Relaxed structures: YSc2In2N5

In YSc2In2N5, every Y atom was replaced by Al, Ga or La. Each began in the structure of YSc2In2N5, and the atoms and the lattice relaxed within its symmetry.

AlSc2In2N5 (R3m), relaxed in PBE (VASP):
{"group": "R3m", "cell": {"a": 3.206, "c": 38.868}, "sites": [["Al", "3a", 0, 0, 0.1989], ["In", "3a", 0, 0, 0.4013], ["In", "3a", 0, 0, 0.5977], ["N", "3a", 0, 0, 0.1038], ["N", "3a", 0, 0, 0.3002], ["N", "3a", 0, 0, 0.5031], ["N", "3a", 0, 0, 0.6985], ["N", "3a", 0, 0, 0.8938], ["Sc", "3a", 0, 0, 0.8031], ["Sc", "3a", 0, 0, 0.9995]]}

GaSc2In2N5 (R3m), relaxed in PBE (VASP):
{"group": "R3m", "cell": {"a": 3.238, "c": 38.973}, "sites": [["Ga", "3a", 0, 0, 0.1986], ["In", "3a", 0, 0, 0.4011], ["In", "3a", 0, 0, 0.5986], ["N", "3a", 0, 0, 0.1034], ["N", "3a", 0, 0, 0.3008], ["N", "3a", 0, 0, 0.5013], ["N", "3a", 0, 0, 0.6985], ["N", "3a", 0, 0, 0.8955], ["Sc", "3a", 0, 0, 0.8023], ["Sc", "3a", 0, 0, 0.9998]]}

LaSc2In2N5 (R3m), held on the lattice of YSc2In2N5, relaxed in PBE (VASP):
{"group": "R3m", "cell": {"a": 3.329, "c": 39.899}, "sites": [["In", "3a", 0, 0, 0.3982], ["In", "3a", 0, 0, 0.6044], ["La", "3a", 0, 0, 0.1998], ["N", "3a", 0, 0, 0.0989], ["N", "3a", 0, 0, 0.3053], ["N", "3a", 0, 0, 0.4934], ["N", "3a", 0, 0, 0.6987], ["N", "3a", 0, 0, 0.9056], ["Sc", "3a", 0, 0, 0.0013], ["Sc", "3a", 0, 0, 0.7946]]}
